Relaxed structures: Rh2Zn

In Rh2Zn, one Zn atom in 9 was replaced by Mg, Al or In. All runs used one cell of 27 atoms, in which the atoms and the lattice relaxed.

Rh2Zn (I4/mmm), relaxed in PBEsol (Quantum ESPRESSO):
{"group": "I4/mmm", "cell": {"a": 2.713, "c": 10.93}, "sites": [["Rh", "4e", 0, 0, 0.3327], ["Zn", "2a", 0, 0, 0]]}

Mg substituting for Zn in Rh2Zn (I4/mmm), 1 in 9, relaxed in PBEsol (Quantum ESPRESSO):
{"group": "I4/mmm", "cell": {"a": 8.136, "c": 11.024}, "sites": [["Mg", "2a", 0, 0, 0], ["Rh", "4e", 0, 0, 0.3318], ["Rh", "16m", 0.167, 0.167, 0.1684], ["Rh", "16n", 0, 0.3332, 0.3321], ["Zn", "8h", 0.1669, 0.1669, 0.5], ["Zn", "8i", 0, 0.3355, 0]]}

Al substituting for Zn in Rh2Zn (I4/mmm), 1 in 9, relaxed in PBEsol (Quantum ESPRESSO):
{"group": "I4/mmm", "cell": {"a": 8.163, "c": 10.858}, "sites": [["Al", "2a", 0, 0, 0], ["Rh", "4e", 0, 0, 0.33], ["Rh", "16m", 0.1664, 0.1664, 0.1634], ["Rh", "16n", 0, 0.3322, 0.3316], ["Zn", "8h", 0.1648, 0.1648, 0.5], ["Zn", "8i", 0, 0.3379, 0]]}

In substituting for Zn in Rh2Zn (I4/mmm), 1 in 9, relaxed in PBEsol (Quantum ESPRESSO):
{"group": "I4/mmm", "cell": {"a": 8.169, "c": 11.041}, "sites": [["In", "2a", 0, 0, 0], ["Rh", "4e", 0, 0, 0.3307], ["Rh", "16m", 0.1691, 0.1691, 0.1681], ["Rh", "16n", 0, 0.3328, 0.3316], ["Zn", "8h", 0.1653, 0.1653, 0.5], ["Zn", "8i", 0, 0.3404, 0]]}

In substituting for Zn in Rh2Zn (I4/mmm), 1 in 9, relaxed in r2SCAN (VASP):
{"group": "I4/mmm", "cell": {"a": 8.225, "c": 11.096}, "sites": [["In", "2a", 0, 0, 0], ["Rh", "4e", 0, 0, 0.3311], ["Rh", "16m", 0.1692, 0.1692, 0.1683], ["Rh", "16n", 0, 0.3328, 0.3317], ["Zn", "8h", 0.1657, 0.1657, 0.5], ["Zn", "8i", 0, 0.3406, 0]]}
